Relaxed structures: Li2Te

In Li2Te, every Li atom was replaced by Na or K. Each began in the structure of Li2Te, and the atoms and the lattice relaxed within its symmetry.

Na2Te (Fm-3m), relaxed in r2SCAN (VASP):
{"group": "Fm-3m", "cell": {"a": 7.278}, "sites": [["Na", "8c", 0.25, 0.25, 0.25], ["Te", "4a", 0, 0, 0]]}

Na2Te (Fm-3m), relaxed in MS2 (GPAW):
{"group": "Fm-3m", "cell": {"a": 7.257}, "sites": [["Na", "8c", 0.25, 0.25, 0.25], ["Te", "4a", 0, 0, 0]]}

K2Te (Fm-3m), relaxed in MS2 (GPAW):
{"group": "Fm-3m", "cell": {"a": 8.147}, "sites": [["K", "8c", 0.25, 0.25, 0.25], ["Te", "4a", 0, 0, 0]]}
